Relaxed structures: Ga3AlAs4

One point defect at a time was put into Ga3AlAs4: Al vacancy (site 1 of 2); As vacancy (site 7 of 8). The perfect cell has 48 atoms. Its lattice was held, and the atoms relaxed.

A neutral Al vacancy (site 1 of 2) in Ga3AlAs4 (R3m), 48-atom cell, relaxed in r2SCAN:
47
Lattice="6.0154 -3.473 0 6.0154 3.473 0 2.0051 1.1577 26.1806" pbc="T T T"
Ga 4.01 0.001 0.001
Ga 8.021 -0.001 0.001
Ga 6.015 3.473 0.001
As 4.01 0.002 2.467
As 8.022 -0.001 2.467
As 6.015 3.473 2.467
Ga 6.016 -1.157 3.292
Ga 4.011 2.316 3.301
Ga 8.021 2.316 3.292
As 6.016 -1.157 5.753
As 4.012 2.316 5.766
As 8.022 2.316 5.753
Ga 2.001 1.155 6.591
Ga 6.022 1.155 6.592
Ga 10.027 1.165 6.592
As 2.006 1.158 9.049
As 6.018 1.158 9.049
As 10.027 1.159 9.049
Ga 4.012 0.017 9.916
Ga 8.036 -0.007 9.916
Ga 6.004 3.466 9.916
As 8.168 -0.084 12.354
As 4.011 0.17 12.354
As 5.869 3.388 12.352
Al 6.016 -1.158 13.059
Al 8.021 2.316 13.059
As 4.008 2.314 15.331
As 6.014 -1.159 15.523
As 8.019 2.315 15.523
Ga 10.024 1.106 16.281
Ga 2.048 1.182 16.283
Ga 5.97 1.182 16.281
As 10.024 1.147 18.774
As 2.012 1.161 18.775
As 6.006 1.162 18.774
Al 4.009 -0.003 19.579
Al 8.017 0 19.579
Al 6.016 3.473 19.58
As 4.01 -0.004 22.061
As 8.017 0.001 22.061
As 6.017 3.474 22.062
Ga 6.015 -1.158 22.893
Ga 4.009 2.315 22.886
Ga 8.02 2.315 22.893
As 6.015 -1.157 25.359
As 4.01 2.315 25.354
As 8.021 2.315 25.359

A neutral Al vacancy (site 1 of 2) in Ga3AlAs4 (R3m), 48-atom cell, relaxed in PBEsol:
47
Lattice="6.0083 -3.4689 0.0001 6.0084 3.4691 0.0001 2.0033 1.1561 26.1407" pbc="T T T"
Ga 4.004 0.002 0.004
Ga 8.012 -0.002 0.004
Ga 6.008 3.469 0.004
As 4.006 0.003 2.472
As 8.014 -0.001 2.472
As 6.008 3.469 2.472
Ga 6.009 -1.156 3.3
Ga 4.007 2.313 3.313
Ga 8.012 2.313 3.3
As 6.01 -1.155 5.762
As 4.008 2.314 5.782
As 8.013 2.313 5.762
Ga 1.997 1.153 6.605
Ga 6.018 1.153 6.607
Ga 10.016 1.166 6.607
As 2.002 1.156 9.066
As 6.014 1.156 9.066
As 10.017 1.161 9.066
Ga 4.008 0.02 9.937
Ga 8.031 -0.008 9.937
Ga 5.995 3.461 9.937
As 8.224 -0.121 12.38
As 4.007 0.245 12.38
As 5.799 3.348 12.379
Al 6.01 -1.156 13.02
Al 8.012 2.313 13.02
As 4.003 2.311 15.166
As 6.007 -1.158 15.483
As 8.009 2.312 15.483
Ga 10.012 1.079 16.221
Ga 2.067 1.193 16.223
Ga 5.941 1.193 16.221
As 10.012 1.141 18.712
As 2.013 1.162 18.713
As 5.994 1.163 18.712
Al 4.004 -0.006 19.529
Al 8.005 0.001 19.529
Al 6.011 3.47 19.53
As 4.005 -0.006 22.015
As 8.006 0.002 22.015
As 6.011 3.47 22.016
Ga 4.004 2.311 22.839
Ga 6.007 -1.157 22.851
Ga 8.011 2.312 22.851
As 6.008 -1.156 25.319
As 4.005 2.312 25.311
As 8.012 2.312 25.319

A neutral As vacancy (site 7 of 8) in Ga3AlAs4 (R3m), 48-atom cell, relaxed in r2SCAN:
47
Lattice="6.0154 -3.473 0 6.0154 3.473 0 2.0051 1.1577 26.1806" pbc="T T T"
As 4.06 -0.016 2.362
As 8.054 -0.046 2.359
As 6.06 3.442 2.41
Ga 6.051 -1.177 3.221
Ga 4.04 2.286 3.221
Ga 8.071 2.279 3.201
As 6.028 -1.169 5.692
As 4.023 2.306 5.692
As 8.04 2.299 5.681
Ga 2.017 1.145 6.522
Ga 6.027 1.149 6.523
Ga 10.037 1.15 6.532
As 8.008 -2.31 8.995
As 6.002 1.165 8.997
As 10.013 1.167 9.002
Ga 3.993 0.012 9.843
Ga 8.004 0.008 9.832
Ga 12.016 0.01 9.834
As 3.966 0.031 12.325
As 7.979 0.026 12.307
As 11.992 0.029 12.309
Al 5.972 -1.128 13.143
Al 9.984 -1.117 13.148
Al 7.971 2.338 13.147
As 5.957 -1.117 15.62
As 9.96 -1.08 15.627
As 7.929 2.345 15.626
Ga 7.978 -2.283 16.436
Ga 5.903 1.186 16.486
Ga 9.952 1.254 16.492
As 7.941 -2.258 18.898
As 5.832 1.199 18.969
As 9.908 1.317 18.979
Al 7.899 0.066 19.649
Al 11.924 0.088 19.65
Al 3.82 0.131 20.064
As 8.102 0.02 22.074
As 6.035 3.383 22.074
Ga 4.029 1.945 22.598
Ga 8.336 2.468 22.623
Ga 6.389 -1.379 23.032
As 4.069 2.211 25.15
As 8.127 2.3 25.165
As 6.079 -1.204 25.395
Ga 10.047 1.062 26.051
Ga 6.095 1.172 26.056
Ga 8.144 4.551 26.135

A neutral As vacancy (site 7 of 8) in Ga3AlAs4 (R3m), 48-atom cell, relaxed in PBEsol:
47
Lattice="6.0083 -3.4689 0.0001 6.0084 3.4691 0.0001 2.0033 1.1561 26.1407" pbc="T T T"
As 4.053 -0.012 2.345
As 8.04 -0.047 2.343
As 6.048 3.44 2.398
Ga 6.04 -1.174 3.208
Ga 4.031 2.285 3.209
Ga 8.059 2.277 3.184
As 6.019 -1.167 5.678
As 4.017 2.305 5.678
As 8.029 2.297 5.663
Ga 2.013 1.143 6.506
Ga 6.019 1.149 6.508
Ga 10.023 1.15 6.519
As 8 -2.308 8.978
As 5.996 1.164 8.98
As 10.002 1.166 8.987
Ga 3.99 0.012 9.83
Ga 7.996 0.008 9.816
Ga 12.003 0.009 9.818
As 3.964 0.031 12.31
As 7.973 0.024 12.287
As 11.981 0.028 12.289
Al 5.969 -1.128 13.132
Al 9.976 -1.116 13.137
Al 7.964 2.333 13.136
As 5.957 -1.119 15.61
As 9.953 -1.075 15.617
As 7.919 2.337 15.616
Ga 7.978 -2.285 16.423
Ga 5.895 1.179 16.477
Ga 9.945 1.257 16.483
As 7.94 -2.261 18.883
As 5.809 1.192 18.957
As 9.894 1.33 18.966
Al 7.887 0.068 19.624
Al 11.906 0.088 19.626
Al 3.809 0.131 20.093
As 8.109 0.027 22.049
As 6.032 3.361 22.05
Ga 4.019 1.911 22.548
Ga 8.36 2.489 22.566
Ga 6.364 -1.37 22.985
As 4.062 2.208 25.089
As 8.119 2.3 25.1
As 6.069 -1.201 25.355
Ga 10.03 1.06 25.997
Ga 6.087 1.175 26
Ga 8.136 4.545 26.083
